Computed properties of HfMoZr4N6 (Pm)

HfMoZr4N6 was derived from HfTi2N3 (P21/m; itself made from TiN by substitution) by replacing Ti by Zr, then replacing 50% of the Hf by Mo in an ordered pattern.

r2SCAN: meta-GGA DFT (our DFT code), gave the structure
HSE06: hybrid DFT (our DFT code), relaxed for itself
PBEsol: plane-wave DFT (our DFT code), relaxed for itself

Computing times, on virtual CPUs of a shared AMD EPYC server
Method | k-points | One run
r2SCAN (our DFT code) | 6×10×4 | 1.9 min on 1 CPU
PBEsol (our DFT code) | 6×10×4 | 93 s on 1 CPU
TPSS (VASP) | 6×10×4 | not given
rMS-RPBEl (VASP) | 6×10×4 | not given
HISS (our DFT code) | 6×10×4 | 94 s on 6 CPUs
HSE06 (our DFT code) | 6×10×4 | 96 s on 6 CPUs
One run is the wall time to compute the 12-atom cell from scratch, at fixed geometry with those k-points, plus any analysis of its bands, orbitals and charges, which differs between methods.

HSE06 tends to make a metal's bands too wide and its moments too large, so a GGA is often nearer to measurement. The density of states is a broadened average over interpolated bands, and can be 20% or more from the value at the Fermi level itself. A review of the runs doubts the density of states from r2SCAN (our DFT code), PBEsol (our DFT code), TPSS (VASP) and rMS-RPBEl (VASP), as the average over energy may be far from the value at the Fermi level itself, and can even change the other way.

The crystal is monoclinic (Pm). Its primitive cell in extended XYZ format, in Å:
12
Lattice="5.5544 0 -0.0008 0 3.2148 0 -0.0012 0 7.8317" pbc="T T T"
N 3.194 2.411 6.524
N 5.121 2.411 1.336
N 1.389 2.411 3.9
N 0.497 0.804 6.505
N 2.289 0.804 1.32
N 4.165 0.804 3.907
Zr 1.369 2.411 0.011
Zr 3.262 2.411 2.589
Zr 2.345 0.804 5.214
Zr 4.185 0.804 7.737
Mo 5.063 2.411 5.241
Hf 0.439 0.804 2.702

At 0 K, PBEsol finds no imaginary vibration at the zone centre, though the machine-learned potential MACE-MPA-0 finds it unstable, with imaginary vibration in a supercell of 24 atoms (down to 52i cm⁻¹).

Formation energy (eV/atom): r2SCAN gives −1.661, HSE06 gives −1.563, PBEsol gives −1.660
Volume per atom (Å³): r2SCAN gives 11.65, HSE06 gives 11.50, PBEsol gives 11.39
Bulk modulus (GPa): r2SCAN gives 271, HSE06 gives 279, PBEsol gives 280
Density of states within 0.4 eV of E_F (states/eV per atom): r2SCAN gives 0.31, HSE06 gives 0.25, PBEsol gives 0.33
Shear modulus (GPa): r2SCAN gives 146, HSE06 gives 160, PBEsol gives 155
Debye temperature from elasticity (K): r2SCAN gives 603, HSE06 gives 628, PBEsol gives 618

It has no band gap in r2SCAN. It has none in HISS or HSE06 either.